Relaxed structures: Ga3Al2P4Sb

Films of Ga3Al2P4Sb with (010) faces were cut to different thicknesses. Each has the bulk's composition, and bare surfaces. Indices refer to the conventional cell of the ordered crystal (Imm2). On the tetragonal axes of the simpler crystal in which Al and Ga aren't told apart, (010) is of the type {100}. The in-plane lattice was held at the bulk's, and all atoms relaxed.

Ga3Al2P4Sb (Imm2), relaxed in r2SCAN+rVV10:
{"group": "Imm2", "cell": {"a": 3.949, "b": 3.952, "c": 27.894}, "sites": [["Al", "2a", 0, 0, 0.1907], ["Al", "2a", 0, 0, 0.4046], ["Ga", "2a", 0, 0, 0.595], ["Ga", "2a", 0, 0, 0.8093], ["Ga", "2a", 0, 0, 0.9999], ["P", "2b", 0, 0.5, 0.143], ["P", "2b", 0, 0.5, 0.3571], ["P", "2b", 0, 0.5, 0.5475], ["P", "2b", 0, 0.5, 0.9522], ["Sb", "2b", 0, 0.5, 0.7506]]}

The (010) surface of Ga3Al2P4Sb (Imm2), 4.0 Å film, relaxed in r2SCAN:
20
Lattice="3.9597 0 0 0 27.9722 0 0 0 14.9773" pbc="T T F"
Sb 0 20.589 5.203
P 0 4.409 6.483
Al 1.98 19.703 6.616
P 0 26.286 6.59
P 0 15.346 6.706
P 0 9.168 6.887
Ga 1.98 3.332 7.139
Ga 0 22.395 7.075
Al 1.98 25.273 7.24
Ga 1.98 14.34 7.398
Ga 0 0.354 7.58
Al 0 11.287 7.738
Ga 0 17.318 7.838
Ga 1.98 8.409 7.902
P 1.98 23.154 8.09
P 1.98 1.359 8.271
Al 0 5.717 8.362
P 1.98 12.3 8.387
P 1.98 18.395 8.494
Sb 1.98 6.603 9.774

The (010) surface of Ga3Al2P4Sb (Imm2), 4.0 Å film, relaxed in PBEsol:
20
Lattice="3.9504 0 0 0 27.8896 0 0 0 14.9773" pbc="T T F"
Sb 0 20.506 5.228
P 0 4.382 6.429
P 0 26.209 6.579
P 0 15.308 6.672
Al 1.975 19.676 6.689
P 0 9.126 6.855
Ga 1.975 3.33 7.147
Ga 0 22.331 7.077
Al 1.975 25.195 7.263
Ga 1.975 14.302 7.387
Ga 0 0.358 7.59
Al 0 11.251 7.715
Ga 0 17.275 7.831
Ga 1.975 8.386 7.9
P 1.975 23.07 8.123
P 1.975 1.363 8.306
Al 0 5.731 8.288
P 1.975 12.264 8.398
P 1.975 18.327 8.548
Sb 1.975 6.561 9.749

The (010) surface of Ga3Al2P4Sb (Imm2), 4.0 Å film, relaxed in r2SCAN+rVV10:
20
Lattice="3.9492 0 0 0 27.8934 0 0 0 14.9773" pbc="T T F"
Sb 0 20.529 5.155
P 0 4.417 6.507
Al 1.975 19.653 6.579
P 0 26.213 6.563
P 0 15.299 6.705
P 0 9.127 6.917
Ga 0 22.321 7.036
Ga 1.975 3.335 7.159
Al 1.975 25.195 7.216
Ga 1.975 14.298 7.41
Ga 0 0.352 7.567
Al 0 11.249 7.762
Ga 0 17.282 7.818
Ga 1.975 8.375 7.942
P 1.975 23.073 8.06
P 1.975 1.352 8.272
Al 0 5.706 8.398
P 1.975 12.266 8.415
P 1.975 18.364 8.47
Sb 1.975 6.582 9.822

The (010) surface of Ga3Al2P4Sb (Imm2), 5.9 Å film, relaxed in r2SCAN:
30
Lattice="3.9597 0 0 0 27.9722 0 0 0 16.9546" pbc="T T F"
Sb 0 21.07 6.029
P 0 3.874 6.346
P 0 15.469 6.348
P 0 26.475 6.342
P 0 10.089 6.366
Al 1.98 19.651 6.836
Ga 1.98 2.737 6.91
Ga 1.98 8.947 6.859
Ga 1.98 14.331 6.881
Al 1.98 25.358 6.868
P 1.98 0.992 8.477
Al 0 4.888 8.477
Sb 1.98 6.825 8.477
Al 0 11.231 8.477
P 1.98 12.592 8.477
Ga 0 16.588 8.477
P 1.98 17.966 8.477
Ga 0 22.25 8.477
P 1.98 23.635 8.477
Ga 0 27.59 8.477
Ga 1.98 2.737 10.044
Ga 1.98 8.947 10.096
Ga 1.98 14.331 10.074
Al 1.98 19.651 10.118
Al 1.98 25.358 10.087
P 0 3.874 10.608
P 0 10.089 10.588
P 0 15.469 10.606
P 0 26.475 10.612
Sb 0 21.07 10.926

The (010) surface of Ga3Al2P4Sb (Imm2), 5.9 Å film, relaxed in PBEsol:
30
Lattice="3.9504 0 0 0 27.8896 0 0 0 16.9546" pbc="T T F"
Sb 0 21.033 6.029
P 0 3.877 6.325
P 0 10.062 6.349
P 0 15.416 6.335
P 0 26.427 6.329
Ga 1.975 2.755 6.931
Ga 1.975 8.931 6.892
Ga 1.975 14.274 6.902
Al 1.975 19.584 6.887
Al 1.975 25.316 6.89
P 1.975 0.991 8.477
Al 0 4.847 8.477
Sb 1.975 6.791 8.477
Al 0 11.155 8.477
P 1.975 12.527 8.477
Ga 0 16.469 8.477
P 1.975 17.863 8.477
Ga 0 22.191 8.477
P 1.975 23.566 8.477
Ga 0 27.509 8.477
Ga 1.975 2.755 10.024
Ga 1.975 8.931 10.062
Ga 1.975 14.274 10.053
Al 1.975 19.584 10.067
Al 1.975 25.316 10.064
P 0 3.877 10.629
P 0 10.062 10.605
P 0 15.416 10.62
P 0 26.427 10.626
Sb 0 21.033 10.926

The (010) surface of Ga3Al2P4Sb (Imm2), 5.9 Å film, relaxed in r2SCAN+rVV10:
30
Lattice="3.9492 0 0 0 27.8934 0 0 0 16.9546" pbc="T T F"
Sb 0 21.02 6.031
P 0 3.863 6.344
P 0 15.431 6.346
P 0 26.406 6.339
P 0 10.064 6.365
Al 1.975 19.593 6.838
Ga 1.975 2.726 6.911
Ga 1.975 8.922 6.864
Ga 1.975 14.291 6.882
Al 1.975 25.285 6.864
P 1.975 0.985 8.477
Al 0 4.866 8.477
Sb 1.975 6.804 8.477
Al 0 11.197 8.477
P 1.975 12.558 8.477
Ga 0 16.535 8.477
P 1.975 17.912 8.477
Ga 0 22.187 8.477
P 1.975 23.568 8.477
Ga 0 27.508 8.477
Ga 1.975 2.726 10.043
Ga 1.975 8.922 10.091
Ga 1.975 14.291 10.073
Al 1.975 19.593 10.117
Al 1.975 25.285 10.09
P 0 3.863 10.611
P 0 10.064 10.589
P 0 15.431 10.608
P 0 26.406 10.616
Sb 0 21.02 10.924

The (010) surface of Ga3Al2P4Sb (Imm2), 7.9 Å film, relaxed in r2SCAN:
40
Lattice="3.9597 0 0 0 27.9722 0 0 0 18.9319" pbc="T T F"
P 0 3.809 5.977
P 0 10.239 6.132
Sb 0 20.991 6.373
P 0 26.347 6.399
Ga 1.98 9.067 6.563
P 0 15.584 6.611
Ga 1.98 2.77 6.685
Ga 1.98 14.436 7.139
Al 1.98 25.327 7.111
Al 1.98 19.682 7.373
Al 0 5.196 7.883
Sb 1.98 6.895 7.994
P 1.98 1.128 8.327
Al 0 11.246 8.268
Ga 0 27.752 8.298
P 1.98 12.569 8.522
Ga 0 16.633 8.729
Ga 0 22.35 8.674
P 1.98 23.712 8.792
P 1.98 17.975 8.965
P 0 3.989 9.967
P 0 9.726 10.14
Ga 1.98 2.647 10.202
Ga 1.98 8.364 10.258
P 0 26.555 10.41
Ga 1.98 13.766 10.634
P 0 15.114 10.605
Al 1.98 25.232 10.664
Sb 0 20.881 10.938
Al 1.98 19.182 11.049
Al 0 5.696 11.559
Ga 0 0.45 11.793
Al 0 11.341 11.821
Ga 0 16.756 12.247
P 1.98 1.598 12.321
Ga 0 23.053 12.368
P 1.98 12.361 12.532
Sb 1.98 7.005 12.558
P 1.98 24.225 12.8
P 1.98 17.795 12.954

The (010) surface of Ga3Al2P4Sb (Imm2), 7.9 Å film, relaxed in PBEsol:
40
Lattice="3.9504 0 0 0 27.8896 0 0 0 18.9319" pbc="T T F"
P 0 3.8 5.946
P 0 10.219 6.124
Sb 0 20.932 6.375
P 0 26.272 6.384
Ga 1.975 9.048 6.592
P 0 15.551 6.617
Ga 1.975 2.77 6.691
Al 1.975 25.26 7.141
Ga 1.975 14.404 7.169
Al 1.975 19.65 7.43
Al 0 5.167 7.866
Sb 1.975 6.867 8.005
P 1.975 1.118 8.323
Al 0 11.205 8.269
Ga 0 27.663 8.29
P 1.975 12.527 8.538
Ga 0 16.578 8.743
Ga 0 22.273 8.672
P 1.975 23.626 8.805
P 1.975 17.911 8.99
P 0 3.966 9.941
P 0 9.681 10.127
Ga 1.975 2.633 10.189
Ga 1.975 8.328 10.26
P 0 26.472 10.394
Ga 1.975 13.719 10.642
P 0 15.063 10.609
Al 1.975 25.15 10.663
Sb 0 20.812 10.927
Al 1.975 19.111 11.066
Al 0 5.705 11.501
Ga 0 0.459 11.763
Al 0 11.315 11.791
Ga 0 16.715 12.241
P 1.975 1.606 12.315
Ga 0 22.993 12.34
P 1.975 12.327 12.548
Sb 1.975 6.987 12.557
P 1.975 24.163 12.808
P 1.975 17.745 12.986

The (010) surface of Ga3Al2P4Sb (Imm2), 7.9 Å film, relaxed in r2SCAN+rVV10:
40
Lattice="3.9492 0 0 0 27.8934 0 0 0 18.9319" pbc="T T F"
P 0 3.794 5.981
P 0 10.21 6.129
Sb 0 20.943 6.372
P 0 26.28 6.399
Ga 1.975 9.038 6.569
P 0 15.545 6.603
Ga 1.975 2.756 6.694
Ga 1.975 14.397 7.136
Al 1.975 25.255 7.112
Al 1.975 19.632 7.372
Al 0 5.176 7.887
Sb 1.975 6.874 8.002
P 1.975 1.122 8.339
Al 0 11.212 8.264
Ga 0 27.671 8.306
P 1.975 12.534 8.519
Ga 0 16.585 8.722
Ga 0 22.286 8.674
P 1.975 23.645 8.796
P 1.975 17.924 8.961
P 0 3.977 9.971
P 0 9.698 10.135
Ga 1.975 2.638 10.209
Ga 1.975 8.339 10.258
P 0 26.481 10.413
Ga 1.975 13.725 10.626
P 0 15.069 10.593
Al 1.975 25.159 10.668
Sb 0 20.821 10.93
Al 1.975 19.123 11.044
Al 0 5.685 11.56
Ga 0 0.451 11.796
Al 0 11.309 11.819
Ga 0 16.703 12.238
P 1.975 1.598 12.329
Ga 0 22.985 12.363
P 1.975 12.333 12.532
Sb 1.975 6.997 12.56
P 1.975 24.156 12.803
P 1.975 17.741 12.951
